Relaxed structures: ReSTe

One point defect at a time was put into ReSTe: S vacancy; S-on-Te antisite; Te interstitial. The perfect cell has 24 atoms. Its lattice was held, and the atoms relaxed.

ReSTe (I-4m2), relaxed in PBEsol (VASP):
{"group": "I-4m2", "cell": {"a": 7.093, "c": 10.031}, "sites": [["Re", "8i", 0, 0.1955, 0.9021], ["S", "8i", 0, 0.2607, 0.1301], ["Te", "8i", 0, 0.2537, 0.627]]}

A neutral S vacancy in ReSTe (I-4m2), 24-atom cell, spin-polarized, relaxed in PBEsol (VASP):
23
Lattice="-5.0155 0 5.0155 -5.0155 0 -5.0155 0 -10.0311 0" pbc="T T T"
Re -4.051 -9.069 -4.051
Re -5.963 -0.963 -4.043
Te -3.755 -6.267 -3.755
S -6.311 -8.733 -3.68
Te -6.27 -3.687 -3.734
Te -3.732 -8.801 -1.312
S -8.695 -8.733 -1.296
S -6.325 -6.324 -1.31
Te -1.286 -6.309 -1.286
Te -8.75 -3.687 -1.255
S -3.714 -3.712 -1.311
Te -6.292 -1.28 -1.277
S -1.285 -1.337 -1.285
Re -0.979 -9.056 -0.979
Re -4.039 -5.999 -0.978
Re -5.996 -4.037 -0.98
Re -9.059 -0.963 -0.948
Re -5.994 -5.999 0.977
Re -4.039 -4.033 0.977
Te -3.772 -1.242 1.244
Te -6.327 -8.801 1.284
S -3.706 -6.322 1.31
S -6.327 -3.712 1.302

A neutral S-on-Te antisite in ReSTe (I-4m2), 24-atom cell, relaxed in PBEsol (VASP):
24
Lattice="-5.0155 0 5.0155 -5.0155 0 -5.0155 0 -10.0311 0" pbc="T T T"
Re -4.05 -9.084 -4.018
S -3.731 -1.346 -3.682
S -6.284 -6.302 -1.352
Te -3.75 -8.748 -1.265
S -3.667 -3.686 -1.349
S -1.333 -1.346 -1.285
Te -6.312 -1.258 -1.246
Re -5.977 -4.003 -1.054
Re -0.998 -9.084 -0.965
Re -4.002 -5.972 -1.014
Re -5.957 -5.985 0.942
Re -3.962 -4.003 0.962
Re -1.016 -1.05 1.016
Te -8.74 -6.295 1.244
S -6.253 -3.7 1.237
Te -6.296 -8.753 1.281
S -1.323 -8.791 1.323
S -3.664 -6.302 1.268
Te -3.77 -1.258 1.297
S -1.429 -3.577 1.429
S -3.728 -8.764 3.728
Te -6.259 -6.295 3.725
Te -3.746 -3.759 3.746
Re -4.062 -1.013 4.062

A neutral Te interstitial in ReSTe (I-4m2), 24-atom cell, relaxed in PBEsol (VASP):
25
Lattice="-5.0155 0 5.0155 -5.0155 0 -5.0155 0 -10.0311 0" pbc="T T T"
S -5.896 -7.583 -4.128
Re -4.075 -9.133 -3.977
S -3.701 -1.393 -3.685
S -6.236 -6.48 -1.403
S -3.659 -3.812 -1.359
S -1.333 -1.387 -1.317
Te -3.769 -8.874 -1.245
S -8.865 -8.707 -1.162
Te -6.264 -1.495 -1.235
Re -3.944 -6.125 -1.071
Re -5.936 -4.202 -1.04
Re -1.036 -9.13 -0.938
Re -5.879 -6.155 0.865
Re -3.977 -4.2 0.918
Re -0.985 -1.219 0.982
S -3.61 -6.477 1.222
Te -8.537 -6.346 1.209
S -6.262 -3.888 1.245
Te -1.214 -3.924 1.212
Te -3.783 -1.496 1.246
Te -6.272 -8.944 1.26
Te -2.11 -9.154 2.102
Te -6.223 -6.345 3.524
Te -3.699 -3.859 3.698
Re -4.058 -1.06 4.057
